Orthorhombic Ba2OI2 from first principles

The starting structure is Materials Project mp-551835.

The geometry is from PBE (VASP, 520 eV cutoff) under symmetry constraints. Values from the machine-learned potential MACE-MPA-0 follow a separate relaxation.

Computing times, on virtual CPUs of a shared server
Method | k-points | One run
PBE (VASP) | 5×5×5 | not given
SCAN (VASP) | 5×5×5 | not given
HSE06@PBE (GPAW) | 3×3×3 | 5.7 min on 6 CPUs
MACE-MPA-0 | n/a | under 1 s on 1 CPU
One run is the wall time to compute the 10-atom cell from scratch, at fixed geometry with those k-points, plus any analysis of its bands, orbitals and charges, which differs between methods.

The formation energy's elemental references include the I2 molecule.

Property | Method and value
Formation energy (eV/atom) | PBE gives −2.263, MACE-MPA-0 gives −2.343
Bulk modulus (GPa) | PBE gives 21, MACE-MPA-0 gives 23
Shear modulus (GPa) | PBE gives 8, MACE-MPA-0 gives 10

The measured lattice constant c is 6.7812 Å at 173 K (Reckeweg et al., 2008), while PBE gives 6.910 Å. The measured lattice constant a is 7.472 Å at 173 K (Reckeweg et al., 2008), while PBE gives 7.804 Å. The measured lattice constant b is 13.9202 Å at 173 K (Reckeweg et al., 2008), while PBE gives 14.030 Å.

At 0 K, PBE finds no imaginary vibration at the zone centre.

Orthorhombic, Ibam (No. 72), with a = 7.804 Å, b = 14.030 Å, c = 6.910 Å
O 4b (0, 1/2, 1/4)
I 8j (0.347, 0.3510, 0)
Ba 8j (0.325, 0.0925, 0)

Ba has 6 I at 3.63 to 4.15 and 2 O at 2.56 Å.